Monoclinic PbCuF4 from first principles

The starting structure is a calculated one from the Alexandria database (agm005756834).

How was it computed?
The geometry is from r2SCAN (VASP, 520 eV cutoff) under symmetry constraints. Single-point runs followed with the hybrid HSE06 (VASP).

Computing times, on virtual CPUs of a shared Intel Xeon server
Method | k-points | One run
r2SCAN (VASP) | 7×7×5 | 5.3 min on 6 CPUs
LAK (VASP) | 7×7×5 | 12 min on 2 CPUs
DD-r2SCANH (VASP) | 4×4×3 | 12 min on 8 CPUs
HSE06 (VASP) | 4×4×3 | 16 min on 8 CPUs
One run is the wall time to compute the 6-atom cell from scratch, at fixed geometry with those k-points, plus any analysis of its bands, orbitals and charges, which differs between methods. One run of DD-r2SCANH (VASP) leaves out the run for its permittivity. Semilocal runs correct the energies, forces and stresses of HSE06 (VASP) for a coarse k-mesh, and a single run's time leaves them out.

Spin-orbit coupling is left out of the properties listed below, though the crystal holds Pb. The HSE06 k-mesh is coarse, which can put its gap about 0.05 eV off. Bulk PbCuF4 was computed with parallel spins. At its relaxed geometry under PBEsol, one antiparallel start ends within 15 meV per magnetic atom, so the true order is left open. A review of the runs doubts the band gap and spin moment per atom from WC (FLEUR), as a missing or small moment may come from starting with too little spin, or none.

Where are the atoms?
The crystal is monoclinic (C2/m). Its primitive cell in extended XYZ format, in Å:
6
Lattice="3.0097 -2.8754 0.0209 3.0097 2.8754 0.0209 -1.2812 0 5.2588" pbc="T T T"
F 3.051 -1.303 3.847
F 1.688 1.303 1.454
F 1.688 -1.303 1.454
F 3.051 1.303 3.847
Cu 2.369 0 2.65
Pb 0 0 0

What does the calculation predict?
Property | Method and value
Band gap (eV) | r2SCAN gives 1.75, HSE06 gives 3.93
Formation energy (eV/atom) | r2SCAN gives −2.194
Spin moment per atom (μB) | r2SCAN gives 0.17, HSE06 gives 0.17
Volume per atom (Å³) | r2SCAN gives 15.20

In r2SCAN the valence edge is mainly F p and Cu d; the conduction edge is mainly Cu d. The hybrid DD-r2SCANH in the program VASP disagrees on the band gap, giving 5.92 eV. All-electron WC in the program FLEUR disagrees on the band gap, giving 0.00 eV. The Bethe-Salpeter method HSE06+BSE in the program VASP has no result, as its attraction between an electron and a hole came out nearly as large as the gap, or larger. PBEsol+DMFT in the program w2dynamics has no result, as its Monte Carlo chains kept copper's hole in too low an orbital.

What is known of its stability?
At 0 K, PBEsol in the program VASP finds no imaginary vibration at the zone centre, though the machine-learned potential SevenNet-0 finds it unstable, with imaginary vibration in a supercell of 48 atoms (down to 26i cm⁻¹).